Relaxed structures: ZrPd6Si4

In ZrPd6Si4, one Pd atom in 18 (4-fold site) was replaced by Ni, Zn or In. All runs used one cell of 33 atoms, in which the atoms and the lattice relaxed.

Ni substituting for Pd (4-fold site) in ZrPd6Si4 (P-6m2), 1 in 18, relaxed in r2SCAN:
33
Lattice="-3.5516 -6.1516 3.7287 7.0884 0.0095 3.7302 -3.536 6.1435 3.7302" pbc="T T T"
Pd -1.413 -3.27 3.742
Zr -0.031 0.018 3.73
Pd 3.582 0.436 3.72
Pd -2.139 2.887 3.715
Pd 2.126 2.859 3.718
Zr -3.471 6.082 3.721
Pd 2.083 -1.196 5.548
Si -1.567 -4.989 5.606
Si 1.547 -4.994 5.594
Pd 3.546 -3.754 5.626
Pd -3.577 -3.737 5.575
Si -0.014 -2.3 5.583
Ni -4.974 -1.229 5.594
Pd -2.104 -1.184 5.613
Pd 5.002 -1.198 5.607
Si -5.119 1.04 5.596
Si -2.003 1.165 5.601
Si 2.012 1.171 5.58
Si 5.078 1.163 5.588
Pd 0.003 2.412 5.582
Si -3.543 3.817 5.61
Si 3.629 3.924 5.593
Pd -1.459 4.939 5.641
Pd 1.489 4.95 5.563
Si -3.593 -2.034 7.426
Pd 1.381 -3.216 7.466
Si 3.502 -2.013 7.492
Zr 0.086 -0.024 7.469
Pd -3.611 0.405 7.453
Pd 3.519 0.419 7.475
Pd -2.122 2.824 7.47
Pd 2.148 2.862 7.46
Si 0.035 4.082 7.46

Ni substituting for Pd (4-fold site) in ZrPd6Si4 (P-6m2), 1 in 18, relaxed in PBEsol:
33
Lattice="-3.5318 -6.1173 3.7097 7.0503 0.0084 3.7108 -3.5179 6.1099 3.7108" pbc="T T T"
Pd -1.408 -3.26 3.718
Zr -0.026 0.016 3.71
Pd 3.555 0.432 3.701
Pd -2.127 2.868 3.697
Zr -3.46 6.058 3.701
Pd 2.075 -1.192 5.525
Pd 1.474 4.919 5.539
Si -1.552 -4.958 5.577
Si 1.534 -4.963 5.565
Pd -3.555 -3.71 5.55
Pd 3.527 -3.727 5.592
Si -0.013 -2.294 5.554
Ni -4.946 -1.222 5.565
Pd -2.096 -1.183 5.58
Pd 4.972 -1.194 5.578
Si -5.085 1.043 5.567
Si -1.997 1.159 5.573
Si 2.006 1.167 5.553
Si 5.048 1.159 5.559
Pd 0.003 2.401 5.554
Si -3.525 3.79 5.579
Si 3.604 3.891 5.565
Pd -1.448 4.91 5.606
Pd -1.413 -3.267 7.412
Pd 1.379 -3.208 7.426
Si -3.571 -2.023 7.391
Zr 0.074 -0.023 7.43
Pd -3.581 0.403 7.415
Pd 3.503 0.417 7.435
Pd -2.114 2.816 7.431
Pd 2.137 2.845 7.421
Si 0.031 4.061 7.421
Si 3.485 -2.005 7.451

Zn substituting for Pd (4-fold site) in ZrPd6Si4 (P-6m2), 1 in 18, relaxed in r2SCAN:
33
Lattice="-3.5523 -6.1527 3.7362 7.1315 -0.0159 3.7356 -3.5795 6.1681 3.7356" pbc="T T T"
Pd -1.387 -3.264 3.741
Si -3.509 -2.047 3.681
Zr -0.043 0.024 3.736
Pd 3.603 0.442 3.725
Pd 2.133 2.833 3.73
Pd -2.158 2.917 3.703
Si 0.018 4.062 3.791
Si -1.576 -5.017 5.61
Si 1.545 -4.994 5.604
Pd 3.549 -3.764 5.618
Pd -3.574 -3.719 5.574
Si 0.004 -2.279 5.598
Zn -4.951 -1.244 5.604
Pd -2.119 -1.198 5.634
Pd 2.112 -1.204 5.559
Pd 5.055 -1.198 5.579
Si 1.995 1.141 5.599
Si -5.149 1.193 5.601
Si -2.02 1.15 5.624
Si 5.125 1.158 5.583
Pd -0.015 2.389 5.629
Si 3.524 3.846 5.606
Si -3.57 3.869 5.608
Pd -1.481 4.941 5.649
Pd 1.454 4.976 5.589
Zr -7.05 -0.042 7.435
Pd -3.684 0.388 7.443
Pd 1.401 -3.173 7.5
Zr 0.09 -0.042 7.508
Pd 3.526 0.394 7.504
Pd -2.161 2.826 7.482
Pd 2.148 2.861 7.471
Si 0 4.101 7.471

Zn substituting for Pd (4-fold site) in ZrPd6Si4 (P-6m2), 1 in 18, relaxed in PBEsol:
33
Lattice="-3.5324 -6.1183 3.721 7.0863 -0.0128 3.7204 -3.5542 6.1305 3.7204" pbc="T T T"
Pd -1.382 -3.251 3.728
Zr -0.039 0.022 3.721
Pd 3.573 0.437 3.711
Pd 2.124 2.822 3.714
Pd -2.14 2.893 3.692
Si 0.02 4.041 3.775
Pd 2.101 -1.2 5.543
Si -1.563 -4.984 5.587
Si 1.527 -4.961 5.581
Pd -3.555 -3.689 5.554
Pd 3.528 -3.737 5.591
Si 0.002 -2.273 5.575
Zn -4.934 -1.231 5.581
Pd -2.116 -1.196 5.608
Pd 5.02 -1.194 5.556
Si -2.012 1.147 5.601
Si 1.993 1.138 5.577
Si -5.104 1.19 5.578
Si 5.087 1.155 5.56
Pd -0.01 2.38 5.606
Si -3.544 3.835 5.585
Si 3.504 3.812 5.584
Pd -1.465 4.911 5.618
Pd 1.446 4.943 5.571
Si 3.597 -2.051 7.387
Zr -7.015 -0.037 7.408
Pd -3.647 0.387 7.417
Pd 2.137 2.844 7.441
Si 0.001 4.078 7.441
Pd 1.395 -3.166 7.466
Zr 0.078 -0.038 7.474
Pd 3.511 0.394 7.469
Pd -2.146 2.818 7.451

In substituting for Pd (4-fold site) in ZrPd6Si4 (P-6m2), 1 in 18, relaxed in r2SCAN:
33
Lattice="-3.5751 -6.1923 3.7571 7.1692 -0.011 3.757 -3.5941 6.2032 3.757" pbc="T T T"
Si -3.474 -2.096 3.649
Pd 2.152 2.835 3.736
Pd -2.168 2.903 3.744
Pd -1.379 -3.281 3.778
Si 3.566 -2.059 3.757
Zr -0.019 0.011 3.757
Pd -3.599 0.426 3.77
Pd 3.593 0.436 3.755
Si 0.078 4.056 3.865
Si -1.586 -5.067 5.632
Si 1.552 -5.025 5.636
Pd -3.581 -3.751 5.612
Pd 3.563 -3.778 5.616
Si 0.019 -2.285 5.639
In -5.017 -1.232 5.636
Pd 2.123 -1.215 5.631
Pd 5.088 -1.199 5.594
Si 1.985 1.126 5.641
Si 5.171 1.16 5.613
Si -5.123 1.351 5.645
Si 3.437 3.75 5.626
Si -3.577 3.921 5.63
Pd -1.481 4.972 5.64
Pd -2.117 -1.216 5.659
Si -2.013 1.145 5.658
Pd -0.012 2.396 5.677
Pd 1.459 5.006 5.655
Pd 1.416 -3.256 7.522
Zr -7.155 0.021 7.5
Zr -0.002 -0.017 7.528
Pd -3.641 0.412 7.506
Pd -2.175 2.873 7.516
Pd 2.15 2.887 7.514

In substituting for Pd (4-fold site) in ZrPd6Si4 (P-6m2), 1 in 18, relaxed in PBEsol:
33
Lattice="-3.5556 -6.1585 3.7419 7.1199 -0.0042 3.7432 -3.5636 6.1639 3.7432" pbc="T T T"
Si -3.456 -2.087 3.637
Si 3.54 -2.043 3.743
Zr -0.018 0.011 3.743
Pd 3.563 0.433 3.743
Pd 2.14 2.821 3.716
Pd -2.146 2.88 3.734
Pd -1.372 -3.263 3.769
Pd -3.567 0.419 3.751
Si 0.08 4.038 3.849
Si -1.574 -5.031 5.609
Si 1.532 -4.989 5.614
Pd 3.54 -3.751 5.591
Pd -3.563 -3.719 5.591
Si 0.015 -2.28 5.618
In -5.003 -1.217 5.614
Pd -2.116 -1.213 5.636
Pd 2.11 -1.211 5.616
Pd 5.048 -1.193 5.572
Si -2.004 1.143 5.634
Si 1.981 1.122 5.619
Si 5.128 1.161 5.595
Si -5.065 1.348 5.626
Si 3.421 3.709 5.603
Si -3.544 3.889 5.609
Pd -1.459 4.943 5.613
Pd 1.456 4.974 5.638
Pd -0.006 2.389 5.657
Zr 3.571 -6.144 7.473
Pd 1.41 -3.247 7.49
Zr -0.012 -0.014 7.498
Pd -3.601 0.409 7.481
Pd -2.157 2.862 7.486
Pd 2.14 2.871 7.486
